Monoclinic Nb2MnSe4 from first principles

The starting structure is a calculated one from the Alexandria database (agm002290216).

The geometry is from PBEsol (GPAW, 450 eV cutoff) under symmetry constraints. Single-point runs followed with r2SCAN (VASP) and HLE17 (VASP).

Computing times, on virtual CPUs of a shared Intel Xeon server
Method | k-points | One run
PBEsol (GPAW) | 11×7×11 | 4.4 min on 8 CPUs
r2SCAN (VASP) | 11×7×11 | not given
HLE17 (VASP) | 11×7×11 | not given
HSE06 (VASP) | 6×4×6 | not given
One run is the wall time to compute the 7-atom cell from scratch, at fixed geometry with those k-points, plus any analysis of its bands, orbitals and charges, which differs between methods.

The formation energy's elemental references include antiferromagnetic fcc Mn. HLE17 is the meta-GGA TPSS with its exchange raised by a quarter and its correlation halved, for band gaps. The density of states is a broadened average over interpolated bands, and can be 20% or more from the value at the Fermi level itself. The spins were started parallel.

{"space_group": "C2/m (No. 12)", "abc_angstrom": [13.643, 3.481, 6.279], "angles": [90, 116.31, 90], "sites": [["Mn", "2a", 0, 0, 0], ["Se", "4i", 0.101, 0, 0.4479], ["Se", "4i", 0.3625, 0, 0.029], ["Nb", "4i", 0.2551, 0, 0.3157]]}

In PBEsol an antiparallel order lies 35 meV per Mn atom lower.

Method | Formation energy (eV/atom) | Spin moment per atom (μB) | Volume per atom (Å³) | Density of states within 0.4 eV of E_F (states/eV per atom)
PBEsol | −0.771 | 0.61 | 19.09 | 0.51
r2SCAN | n/a | 0.63 | n/a | 0.36
HLE17 | n/a | 0.66 | n/a | 0.38

It has no band gap in PBEsol, and the states at the Fermi level are mainly Nb d and Mn d.